Relaxed structures: Al2CO

Films of Al2CO with (11-20) faces were cut to different thicknesses. Each has the bulk's composition, and bare surfaces. The in-plane lattice was held at the bulk's, and all atoms relaxed.

The (11-20) surface of Al2CO (P-6m2), 5.2 Å film, relaxed in PBE (VASP):
12
Lattice="4.0915 0 0 0 6.0165 0 0 0 16.4736" pbc="T T F"
C 2.301 5.053 6.394
Al 0.256 4.974 6.456
O 0.256 3.05 6.673
Al 2.301 3.157 6.755
Al 0.256 1.929 8.237
C 2.301 1.894 8.237
O 0.256 5.919 8.237
Al 2.301 5.924 8.237
Al 2.301 3.157 9.719
O 0.256 3.05 9.801
Al 0.256 4.974 10.018
C 2.301 5.053 10.08

The (11-20) surface of Al2CO (P-6m2), 6.9 Å film, relaxed in PBE (VASP):
16
Lattice="4.0915 0 0 0 6.0165 0 0 0 18.2105" pbc="T T F"
C 2.301 5.046 6.318
Al 0.256 4.979 6.386
O 0.256 3.13 6.878
Al 2.301 3.212 6.938
Al 2.301 5.954 8.11
O 0.256 5.948 8.153
Al 0.256 1.924 8.332
C 2.301 1.896 8.363
C 2.301 4.904 9.848
Al 0.256 4.932 9.878
O 0.256 2.939 10.057
Al 2.301 2.946 10.1
O 0.256 0.122 11.333
Al 2.301 0.203 11.272
Al 0.256 1.97 11.825
C 2.301 2.038 11.893

The (11-20) surface of Al2CO (P-6m2), 8.7 Å film, relaxed in PBE (VASP):
20
Lattice="4.0915 0 0 0 6.0165 0 0 0 19.9473" pbc="T T F"
Al 0.256 5.019 6.432
C 2.301 5.093 6.378
O 0.256 3.139 6.773
Al 2.301 3.22 6.845
Al 0.256 1.937 8.239
Al 2.301 5.953 8.209
C 2.301 1.916 8.264
O 0.256 5.953 8.25
O 0.256 2.921 9.974
Al 2.301 2.946 9.974
C 2.301 4.943 9.974
Al 0.256 4.953 9.974
Al 0.256 1.937 11.708
C 2.301 1.916 11.683
O 0.256 5.953 11.697
Al 2.301 5.953 11.739
Al 2.301 3.22 13.102
O 0.256 3.139 13.175
Al 0.256 5.019 13.515
C 2.301 5.093 13.569

The (11-20) surface of Al2CO (P-6m2), 10.4 Å film, relaxed in PBE (VASP):
24
Lattice="4.0915 0 0 0 6.0165 0 0 0 21.6841" pbc="T T F"
Al 0.256 5.033 6.408
C 2.301 5.103 6.353
O 0.256 3.174 6.849
Al 2.301 3.253 6.911
O 0.256 5.981 8.215
Al 2.301 5.975 8.174
Al 0.256 1.949 8.286
C 2.301 1.93 8.319
Al 0.256 4.942 9.911
C 2.301 4.93 9.906
O 0.256 2.924 10.058
Al 2.301 2.937 10.053
O 0.256 5.933 11.626
Al 2.301 5.945 11.631
Al 0.256 1.934 11.773
C 2.301 1.922 11.778
C 2.301 4.938 13.366
Al 0.256 4.958 13.398
O 0.256 2.973 13.469
Al 2.301 2.966 13.51
O 0.256 0.166 14.835
Al 2.301 0.245 14.773
Al 0.256 2.025 15.276
C 2.301 2.095 15.332
